Computed properties of In2B4N5P (P3m1)

In2B4N5P was built from Al2B4N5P (P3m1; itself made from BN by substitution) by replacing Al by In.

How was it computed?
The geometry is from rev-vdW-DF2 (Quantum ESPRESSO, 50 Ry cutoff) under symmetry constraints.

Computing times, on virtual CPUs of a shared Intel Xeon server
Method | k-points | One run
rev-vdW-DF2 (Quantum ESPRESSO) | 13×13×2 | 3.1 min on 8 CPUs
r2SCAN+rVV10 (VASP) | 13×13×2 | not given
One run is the wall time to compute the 12-atom cell from scratch, at fixed geometry with those k-points, plus any analysis of its bands, orbitals and charges, which differs between methods.

An atom moved by 1.5 Å as the cell relaxed, so its bonds may not be those that it was built with. A machine-learned potential finds that this structure, once disturbed, distorts and gains at least 689 meV per atom. The formation energy's elemental references include orthorhombic P. The density of states is a broadened average over interpolated bands, and can be 20% or more from the value at the Fermi level itself.

Where are the atoms?
The crystal is trigonal (P3m1). Its primitive cell in extended XYZ format, in Å:
12
Lattice="2.737 0 0 -1.3685 2.3703 0 0 0 20.917" pbc="T T T"
B 0 0 0.983
B 0 0 12.412
B 0 0 19.955
B 0 0 15.676
N 1.368 0.79 1.168
N 0 1.58 6.33
N 1.368 0.79 9.473
N 0 1.58 12.433
N 1.368 0.79 15.684
In 0 0 4.516
In 0 0 7.941
P 0 1.58 18.931

What does the calculation predict?
Formation energy (eV/atom): rev-vdW-DF2 gives 0.319
Volume per atom (Å³): rev-vdW-DF2 gives 11.31
Density of states within 0.4 eV of E_F (states/eV per atom): rev-vdW-DF2 gives 0.33

It has no band gap in rev-vdW-DF2, and the states at the Fermi level are mainly N p.

What is known of its stability?
In rev-vdW-DF2 it is unstable against its elements.